Computed properties of TaWMo2C4 (P2/m)

TaWMo2C4 was built from TaWV2C4 (P2/m; itself made from TaC by substitution) by replacing V by Mo.

PBEsol: plane-wave DFT, gave the structure
HSE06: hybrid DFT, relaxed for itself
HISS+SOC: hybrid DFT, relaxed for itself
PET-OMat-S: machine-learned potential, relaxed for itself

Computing times, on virtual CPUs of a shared AMD EPYC server
Method | k-points | One run
PBEsol | 8×13×8 | 55 s on 1 CPU
r2SCAN | 8×13×8 | 82 s on 1 CPU
HSE06 | 7×11×7 | 43 s on 6 CPUs
HISS+SOC | 7×11×7 | 3.8 min on 16 CPUs
PET-OMat-S | n/a | under 1 s on 1 CPU
One run is the wall time to compute the 8-atom cell from scratch, at fixed geometry with those k-points, plus any analysis of its bands, orbitals and charges, which differs between methods.

A machine-learned potential finds that this structure, once disturbed, distorts and gains at least 22 meV per atom. The formation energy's elemental references include diamond-cubic C. HSE06 tends to make a metal's bands too wide and its moments too large, so a GGA is often nearer to measurement. HISS+SOC tends to make a metal's bands too wide and its moments too large, so a GGA is often nearer to measurement. HISS is a doubly range-separated hybrid on PBE, with exact exchange only at middle range. The density of states is a broadened average over interpolated bands, and can be 20% or more from the value at the Fermi level itself.

The crystal is monoclinic (P2/m). Its primitive cell in extended XYZ format, in Å:
8
Lattice="5.3328 0 -0.0056 0 3.0907 0 -1.7829 0 5.0392" pbc="T T T"
C 3.557 0 1.271
C 2.668 1.545 3.765
C 0.882 1.545 1.269
C -0.007 0 3.762
Mo 2.666 1.545 -0.003
Mo 1.775 0 2.517
Ta 0 0 0
W -0.891 1.545 2.52

Property | PBEsol | HSE06 | HISS+SOC | PET-OMat-S
Formation energy (eV/atom) | −0.083 | −0.012 | n/a | −0.030
Volume per atom (Å³) | 10.38 | 10.37 | 10.25 | 10.65
Bulk modulus (GPa) | 361 | n/a | n/a | 324
Density of states at E_F (states/eV per atom) | 0.51 | 0.42 | 0.40 | n/a
Shear modulus (GPa) | 193 | n/a | n/a | 157
Debye temperature from elasticity (K) | 607 | n/a | n/a | 551
Highest phonon at Γ (cm⁻¹) | 708 | n/a | n/a | 668

It has no band gap in PBEsol. It has none in HSE06 or HISS+SOC either.

At 0 K, PBEsol finds it unstable, with imaginary vibration at the zone centre (down to 110i cm⁻¹).